Relaxed structures: ThAl4C4

In ThAl4C4, one Al atom in 12 was replaced by Zn, Ge or Hg. All runs used one cell of 27 atoms, in which the atoms and the lattice relaxed.

Zn substituting for Al in ThAl4C4 (I4/m), 1 in 12, relaxed in r2SCAN:
27
Lattice="4.1052 -4.1262 5.0178 -4.1004 -4.1214 5.0178 4.1052 -4.1262 -5.0178" pbc="T T T"
Al 2.929 -6.768 -0.011
C 4.833 -6.217 0.016
C 2.034 -4.856 0.002
Al 1.49 -2.952 -0.015
C 2.006 -7.543 1.61
Al 2.647 -9.417 1.659
C 6.139 -8.983 1.67
Al 5.596 -7.078 1.688
C -0.723 -6.151 1.679
Al 1.179 -5.61 1.68
Th 4.086 -4.184 1.691
Al -1.176 -2.642 1.684
C 0.727 -2.091 1.656
C 3.364 -10.267 3.345
Al 5.271 -9.726 3.345
Th 0.088 -8.191 3.345
Zn 2.982 -6.859 3.345
C 4.881 -6.168 3.345
Al -1.441 -5.265 3.345
C 1.996 -4.814 3.345
C -2.028 -3.373 3.345
Al 1.461 -2.926 3.345
Al 2.647 -9.417 5.031
C -0.723 -6.151 5.011
Al 1.179 -5.61 5.01
Th 4.086 -4.184 4.999
C 2.006 -7.543 5.08

Zn substituting for Al in ThAl4C4 (I4/m), 1 in 12, relaxed in PBEsol:
27
Lattice="4.0848 -4.1091 4.998 -4.0808 -4.105 4.998 4.0848 -4.1091 -4.998" pbc="T T T"
Al 2.916 -6.752 -0.009
C 4.806 -6.173 0.015
C 2.038 -4.834 0.002
Al 1.468 -2.94 -0.016
C 1.985 -7.513 1.613
Al 2.646 -9.378 1.655
C 6.123 -8.943 1.664
Al 5.553 -7.049 1.682
C -0.716 -6.144 1.672
Al 1.173 -5.578 1.675
Th 4.066 -4.162 1.685
Al -1.169 -2.643 1.675
C 0.721 -2.064 1.651
C 3.352 -10.249 3.332
Al 5.244 -9.676 3.332
Th 0.085 -8.165 3.332
Zn 2.958 -6.827 3.332
C 4.842 -6.127 3.332
Al -1.426 -5.245 3.332
C 2.012 -4.794 3.332
C -2.037 -3.365 3.332
Al 1.443 -2.916 3.332
Al 2.646 -9.378 5.009
C -0.716 -6.144 4.992
Al 1.173 -5.578 4.989
Th 4.066 -4.162 4.979
C 1.985 -7.513 5.051

Ge substituting for Al in ThAl4C4 (I4/m), 1 in 12, relaxed in r2SCAN:
27
Lattice="4.1221 -4.1252 4.9738 -4.1238 -4.127 4.9738 4.1221 -4.1252 -4.9738" pbc="T T T"
Th 4.094 -4.137 -1.658
Th -0.006 -8.239 0.004
Al 2.966 -6.752 -0.009
C 4.865 -6.216 -0.001
C 2.031 -4.869 -0.002
Al 1.493 -2.965 0.012
Al 5.615 -7.09 1.646
Al 1.14 -5.594 1.639
Al 2.631 -9.433 1.662
C 6.153 -8.994 1.66
C 2.131 -7.503 1.681
C -0.749 -6.165 1.662
Al -1.156 -2.627 1.667
C 0.743 -2.091 1.659
C 3.381 -10.3 3.316
Al 5.28 -9.744 3.316
Ge 2.955 -6.744 3.316
C 4.842 -6.25 3.316
Al -1.472 -5.283 3.316
C 2.022 -4.878 3.316
C -2.039 -3.396 3.316
Al 1.494 -2.952 3.316
Al 2.631 -9.433 4.97
C 2.131 -7.503 4.951
C -0.749 -6.165 4.969
Al 1.14 -5.594 4.993
Th -0.006 -8.239 6.627

Ge substituting for Al in ThAl4C4 (I4/m), 1 in 12, relaxed in PBEsol:
27
Lattice="4.107 -4.1094 4.9557 -4.1072 -4.1096 4.9557 4.107 -4.1094 -4.9557" pbc="T T T"
Th 4.076 -4.124 -1.652
Th -0.001 -8.203 0.006
Al 2.956 -6.736 -0.01
C 4.843 -6.175 -0.001
C 2.045 -4.846 -0.004
Al 1.48 -2.955 0.012
Al 5.587 -7.064 1.64
Al 1.136 -5.561 1.632
Al 2.631 -9.394 1.655
C 6.152 -8.955 1.656
C 2.106 -7.476 1.674
C -0.741 -6.159 1.656
Al -1.151 -2.627 1.662
C 0.736 -2.065 1.653
C 3.374 -10.276 3.304
Al 5.26 -9.696 3.304
Ge 2.944 -6.725 3.304
C 4.82 -6.209 3.304
Al -1.458 -5.263 3.304
C 2.035 -4.854 3.304
C -2.051 -3.387 3.304
Al 1.479 -2.943 3.304
C 2.106 -7.476 4.933
Al 2.631 -9.394 4.952
C -0.741 -6.159 4.951
Al 1.136 -5.561 4.976
Th -0.001 -8.203 6.602

Hg substituting for Al in ThAl4C4 (I4/m), 1 in 12, relaxed in r2SCAN:
27
Lattice="4.1388 -4.1417 5.0359 -4.1567 -4.1595 5.0359 4.1388 -4.1417 -5.0359" pbc="T T T"
Al 2.935 -6.786 -0.027
C 4.857 -6.263 0.03
C 2.051 -4.869 -0.008
Al 1.549 -2.947 -0.014
C 1.904 -7.628 1.513
Al 2.611 -9.496 1.648
C 0.718 -2.121 1.649
C 6.189 -9.011 1.687
Al 5.688 -7.088 1.693
C -0.737 -6.179 1.68
Al 1.165 -5.625 1.669
Th 4.139 -4.19 1.704
Al -1.204 -2.644 1.705
C 3.359 -10.321 3.357
Al 5.293 -9.775 3.357
Th 0.022 -8.217 3.357
Hg 3.134 -7.11 3.357
C 5.034 -6.122 3.357
Al -1.416 -5.26 3.357
C 1.937 -4.824 3.357
C -2.056 -3.378 3.357
Al 1.457 -2.928 3.357
C -0.737 -6.179 5.034
Al 1.165 -5.625 5.046
Th 4.139 -4.19 5.01
Al 2.611 -9.496 5.067
C 1.904 -7.628 5.201

Hg substituting for Al in ThAl4C4 (I4/m), 1 in 12, relaxed in PBEsol:
27
Lattice="4.1156 -4.122 5.0129 -4.1375 -4.1438 5.0129 4.1156 -4.122 -5.0129" pbc="T T T"
Al 2.918 -6.769 -0.024
C 4.825 -6.217 0.028
C 2.053 -4.845 -0.009
Al 1.527 -2.933 -0.016
C 1.881 -7.595 1.519
Al 2.607 -9.452 1.645
C 0.71 -2.095 1.643
C 6.169 -8.967 1.68
Al 5.643 -7.055 1.687
C -0.731 -6.169 1.673
Al 1.158 -5.591 1.663
Th 4.111 -4.166 1.698
Al -1.197 -2.647 1.695
C 3.342 -10.302 3.342
Al 5.257 -9.719 3.342
Th 0.016 -8.196 3.342
Hg 3.102 -7.066 3.342
C 4.988 -6.074 3.342
Al -1.4 -5.239 3.342
C 1.962 -4.803 3.342
C -2.068 -3.371 3.342
Al 1.438 -2.918 3.342
Al 2.607 -9.452 5.039
C -0.731 -6.169 5.011
Al 1.158 -5.591 5.021
Th 4.111 -4.166 4.986
C 1.881 -7.595 5.165
